Relaxed structures: Ge3N4

In Ge3N4, every Ge atom was replaced by Si or Hf. Each began in the structure of Ge3N4, and the atoms and the lattice relaxed within its symmetry.

Ge3N4 (Fd-3m), relaxed in MS2 (GPAW):
{"group": "Fd-3m", "origin": 2, "cell": {"a": 8.236}, "sites": [["Ge", "8a", 0.125, 0.125, 0.125], ["Ge", "16d", 0, 0, 0.5], ["N", "32e", 0.0084, 0.0084, 0.7416]]}

Si3N4 (Fd-3m), relaxed in MS2 (GPAW):
{"group": "Fd-3m", "origin": 2, "cell": {"a": 7.752}, "sites": [["N", "32e", 0.0076, 0.0076, 0.7424], ["Si", "8a", 0.125, 0.125, 0.125], ["Si", "16d", 0, 0, 0.5]]}

Hf3N4 (Fd-3m), relaxed in PBE (ABINIT):
{"group": "Fd-3m", "origin": 2, "cell": {"a": 9.078}, "sites": [["Hf", "8a", 0.125, 0.125, 0.125], ["Hf", "16d", 0, 0, 0.5], ["N", "32e", 0.0077, 0.0077, 0.7423]]}

Hf3N4 (Fd-3m), relaxed in MS2 (GPAW):
{"group": "Fd-3m", "origin": 2, "cell": {"a": 9.026}, "sites": [["Hf", "8a", 0.125, 0.125, 0.125], ["Hf", "16d", 0, 0, 0.5], ["N", "32e", 0.0078, 0.0078, 0.7422]]}

Si3N4 (Fd-3m), held on the lattice of Ge3N4, relaxed in PBE (ABINIT):
{"group": "Fd-3m", "origin": 2, "cell": {"a": 8.296}, "sites": [["N", "32e", 0.009, 0.009, 0.741], ["Si", "8a", 0.125, 0.125, 0.125], ["Si", "16d", 0, 0, 0.5]]}

Si3N4 (Fd-3m), held on the lattice of Ge3N4, relaxed in MS2 (GPAW):
{"group": "Fd-3m", "origin": 2, "cell": {"a": 8.236}, "sites": [["N", "32e", 0.0091, 0.0091, 0.7409], ["Si", "8a", 0.125, 0.125, 0.125], ["Si", "16d", 0, 0, 0.5]]}
